Tetragonal Hf2GeAs3 from first principles

The starting structure is a calculated one, made by putting other elements into a structure from the Materials Project or the Crystallography Open Database and relaxing it with the learned potential PET-OMat.

Method
The geometry is from r2SCAN (our DFT code, 500 eV cutoff) under symmetry constraints. Values from PBEsol (our DFT code), the machine-learned potential PET-MAD-S 1.6 and SG4 (VASP) follow a separate relaxation.

Computing times, on virtual CPUs of a shared AMD EPYC server
Method | k-points | One run
r2SCAN (our DFT code) | 10×10×5 | 66 s on 1 CPU
r2SCAN (GPAW) | 10×10×5 | not given
PBEsol (our DFT code) | 10×10×5 | 42 s on 1 CPU
SG4 (VASP) | 10×10×5 | not given
r2SCAN+rVV10 (our DFT code) | 10×10×5 | 43 s on 1 CPU
HSE06 (our DFT code) | 8×8×4 | 66 s on 4 CPUs
PET-MAD-S 1.6 | n/a | under 1 s on 1 CPU
One run is the wall time to compute the 6-atom cell from scratch, at fixed geometry with those k-points, plus any analysis of its bands, orbitals and charges, which differs between methods.

SG4 is a GGA for solids, built on the semiclassical atom's expansion to fourth order. The density of states is a broadened average over interpolated bands, and can be 20% or more from the value at the Fermi level itself.

Structure
The crystal is tetragonal (P-4m2). Its primitive cell in fractional coordinates:
a, b, c = 3.695, 3.695, 8.187 Å; α, β, γ = 90°, 90°, 90°
Ge 0 0 0
As 0.5 0.5 0
As 0 0.5 0.6171
As 0.5 0 0.3829
Hf 0 0.5 0.269
Hf 0.5 0 0.731

Properties
Formation energy (eV/atom): r2SCAN gives −0.792, PBEsol gives −0.776, PET-MAD-S 1.6 gives −0.779, SG4 gives −0.817
Volume per atom (Å³): r2SCAN gives 18.62, PBEsol gives 18.15, PET-MAD-S 1.6 gives 18.76, SG4 gives 18.05
Bulk modulus (GPa): PBEsol gives 124, PET-MAD-S 1.6 gives 102
Density of states at E_F (states/eV per atom): r2SCAN gives 0.30, PBEsol gives 0.32, SG4 gives 0.32
Highest phonon at Γ (cm⁻¹): PBEsol gives 214, PET-MAD-S 1.6 gives 179

It has no band gap in r2SCAN, and the states at the Fermi level are mainly As p and Hf d. It has none in HSE06 either.

Stability
At 0 K, PBEsol finds no imaginary vibration at the zone centre.